Trigonal V4Nb3 from first principles

V4Nb3 was modelled from V4Mo3 (R-3m) by replacing Mo by Nb.

Method
VASP relaxed the cell in r2SCAN, with PBE PAW potentials (V_sv, Nb_sv), a 500 eV cutoff, Gaussian smearing of 0.1 eV. A copy was also relaxed with PBEsol (VASP), the machine-learned potential MACE-MPA-0 and SG4 (VASP).

Computing times, on virtual CPUs of a shared AMD EPYC server
Method | k-points | One run
r2SCAN (VASP) | 10×10×10 | not given
r2SCAN (GPAW) | 10×10×10 | 9 min on 8 CPUs
PBEsol (VASP) | 10×10×10 | not given
SG4 (VASP) | 10×10×10 | not given
MACE-MPA-0 | n/a | under 1 s on 1 CPU
One run is the wall time to compute the 7-atom cell from scratch, at fixed geometry with those k-points, plus any analysis of its bands, orbitals and charges, which differs between methods.

SG4 is a GGA for solids, built on the semiclassical atom's expansion to fourth order. The density of states is a broadened average over interpolated bands, and can be 20% or more from the value at the Fermi level itself.

Properties
Formation energy (eV/atom): r2SCAN gives 0.058, PBEsol gives 0.056, MACE-MPA-0 gives 0.063
Volume per atom (Å³): r2SCAN gives 15.37, PBEsol gives 14.95, MACE-MPA-0 gives 15.63, SG4 gives 15.02
Bulk modulus (GPa): MACE-MPA-0 gives 160
Density of states at E_F (states/eV per atom): r2SCAN gives 1.63, PBEsol gives 1.67, SG4 gives 1.68

It has no band gap in r2SCAN, and the states at the Fermi level are mainly V d and Nb d.

Stability
At 0 K, MACE-MPA-0 finds no imaginary vibration in a supercell of 56 atoms. In r2SCAN it is unstable against its elements.

Structure
The crystal is trigonal (R-3m). Its primitive cell in extended XYZ format, in Å:
7
Lattice="2.2154 3.8371 0 -2.2154 3.8371 0 0 -2.5581 6.3277" pbc="T T T"
V 0 0 2.785
V 0 5.116 3.542
V 0 0 5.357
V 0 5.116 0.971
Nb 0 0 0
Nb 0 2.558 1.79
Nb 0 2.558 4.538